Relaxed structures: HfZrS2Te2

Biaxial strain was applied to HfZrS2Te2 in the (0001) plane. Positive strain is tensile. Indices refer to the conventional cell of the ordered crystal (P-3m1). The atoms and the rest of the lattice relaxed, so that the only stress is the imposed one.

HfZrS2Te2 (P-3m1), relaxed in r2SCAN+rVV10 (our DFT code):
{"group": "P-3m1", "cell": {"a": 3.794, "c": 12.726}, "sites": [["Hf", "1b", 0, 0, 0.5], ["S", "2d", "1/3", "2/3", 0.1095], ["Te", "2d", "1/3", "2/3", 0.6435], ["Zr", "1a", 0, 0, 0]]}

HfZrS2Te2 (P-3m1), relaxed in LDA (Quantum ESPRESSO):
{"group": "P-3m1", "cell": {"a": 3.685, "c": 12.268}, "sites": [["Hf", "1b", 0, 0, 0.5], ["S", "2d", "1/3", "2/3", 0.1159], ["Te", "2d", "1/3", "2/3", 0.6509], ["Zr", "1a", 0, 0, 0]]}

HfZrS2Te2 (P-3m1), relaxed in vdW-DF (SIESTA):
{"group": "P-3m1", "cell": {"a": 3.868, "c": 13.326}, "sites": [["Hf", "1b", 0, 0, 0.5], ["S", "2d", "1/3", "2/3", 0.1052], ["Te", "2d", "1/3", "2/3", 0.6389], ["Zr", "1a", 0, 0, 0]]}

HfZrS2Te2 (P-3m1), +0.5% biaxial strain in the (0001) plane, relaxed in r2SCAN+rVV10 (our DFT code):
{"group": "P-3m1", "cell": {"a": 3.813, "c": 12.695}, "sites": [["Hf", "1b", 0, 0, 0.5], ["S", "2d", "1/3", "2/3", 0.1091], ["Te", "2d", "1/3", "2/3", 0.6433], ["Zr", "1a", 0, 0, 0]]}

HfZrS2Te2 (P-3m1), +0.5% biaxial strain in the (0001) plane, relaxed in rVV10 (our DFT code):
{"group": "P-3m1", "cell": {"a": 3.846, "c": 12.663}, "sites": [["Hf", "1b", 0, 0, 0.5], ["S", "2d", "1/3", "2/3", 0.1107], ["Te", "2d", "1/3", "2/3", 0.6463], ["Zr", "1a", 0, 0, 0]]}

HfZrS2Te2 (P-3m1), +0.5% biaxial strain in the (0001) plane, relaxed in LDA (Quantum ESPRESSO):
{"group": "P-3m1", "cell": {"a": 3.703, "c": 12.239}, "sites": [["Hf", "1b", 0, 0, 0.5], ["S", "2d", "1/3", "2/3", 0.1154], ["Te", "2d", "1/3", "2/3", 0.6504], ["Zr", "1a", 0, 0, 0]]}

HfZrS2Te2 (P-3m1), +1% biaxial strain in the (0001) plane, relaxed in r2SCAN+rVV10 (our DFT code):
{"group": "P-3m1", "cell": {"a": 3.832, "c": 12.663}, "sites": [["Hf", "1b", 0, 0, 0.5], ["S", "2d", "1/3", "2/3", 0.1086], ["Te", "2d", "1/3", "2/3", 0.643], ["Zr", "1a", 0, 0, 0]]}

HfZrS2Te2 (P-3m1), +1% biaxial strain in the (0001) plane, relaxed in rVV10 (our DFT code):
{"group": "P-3m1", "cell": {"a": 3.865, "c": 12.629}, "sites": [["Hf", "1b", 0, 0, 0.5], ["S", "2d", "1/3", "2/3", 0.1102], ["Te", "2d", "1/3", "2/3", 0.6461], ["Zr", "1a", 0, 0, 0]]}

HfZrS2Te2 (P-3m1), +1% biaxial strain in the (0001) plane, relaxed in LDA (Quantum ESPRESSO):
{"group": "P-3m1", "cell": {"a": 3.721, "c": 12.212}, "sites": [["Hf", "1b", 0, 0, 0.5], ["S", "2d", "1/3", "2/3", 0.1148], ["Te", "2d", "1/3", "2/3", 0.65], ["Zr", "1a", 0, 0, 0]]}

HfZrS2Te2 (P-3m1), +1.5% biaxial strain in the (0001) plane, relaxed in r2SCAN+rVV10 (our DFT code):
{"group": "P-3m1", "cell": {"a": 3.851, "c": 12.626}, "sites": [["Hf", "1b", 0, 0, 0.5], ["S", "2d", "1/3", "2/3", 0.1081], ["Te", "2d", "1/3", "2/3", 0.6426], ["Zr", "1a", 0, 0, 0]]}

HfZrS2Te2 (P-3m1), +1.5% biaxial strain in the (0001) plane, relaxed in rVV10 (our DFT code):
{"group": "P-3m1", "cell": {"a": 3.884, "c": 12.594}, "sites": [["Hf", "1b", 0, 0, 0.5], ["S", "2d", "1/3", "2/3", 0.1098], ["Te", "2d", "1/3", "2/3", 0.6459], ["Zr", "1a", 0, 0, 0]]}

HfZrS2Te2 (P-3m1), +1.5% biaxial strain in the (0001) plane, relaxed in LDA (Quantum ESPRESSO):
{"group": "P-3m1", "cell": {"a": 3.74, "c": 12.185}, "sites": [["Hf", "1b", 0, 0, 0.5], ["S", "2d", "1/3", "2/3", 0.1143], ["Te", "2d", "1/3", "2/3", 0.6495], ["Zr", "1a", 0, 0, 0]]}

HfZrS2Te2 (P-3m1), +1.5% biaxial strain in the (0001) plane, relaxed in vdW-DF (SIESTA):
{"group": "P-3m1", "cell": {"a": 3.926, "c": 13.232}, "sites": [["Hf", "1b", 0, 0, 0.5], ["S", "2d", "1/3", "2/3", 0.1038], ["Te", "2d", "1/3", "2/3", 0.6377], ["Zr", "1a", 0, 0, 0]]}

HfZrS2Te2 (P-3m1), +1.5% biaxial strain in the (0001) plane, other dimensions held, relaxed in r2SCAN+rVV10 (our DFT code):
{"group": "P-3m1", "cell": {"a": 3.851, "c": 12.724}, "sites": [["Hf", "1b", 0, 0, 0.5], ["S", "2d", "1/3", "2/3", 0.1074], ["Te", "2d", "1/3", "2/3", 0.6417], ["Zr", "1a", 0, 0, 0]]}

HfZrS2Te2 (P-3m1), +1.5% biaxial strain in the (0001) plane, other dimensions held, relaxed in rVV10 (our DFT code):
{"group": "P-3m1", "cell": {"a": 3.884, "c": 12.696}, "sites": [["Hf", "1b", 0, 0, 0.5], ["S", "2d", "1/3", "2/3", 0.109], ["Te", "2d", "1/3", "2/3", 0.6449], ["Zr", "1a", 0, 0, 0]]}

HfZrS2Te2 (P-3m1), +1.5% biaxial strain in the (0001) plane, other dimensions held, relaxed in LDA (Quantum ESPRESSO):
{"group": "P-3m1", "cell": {"a": 3.74, "c": 12.268}, "sites": [["Hf", "1b", 0, 0, 0.5], ["S", "2d", "1/3", "2/3", 0.1136], ["Te", "2d", "1/3", "2/3", 0.6487], ["Zr", "1a", 0, 0, 0]]}
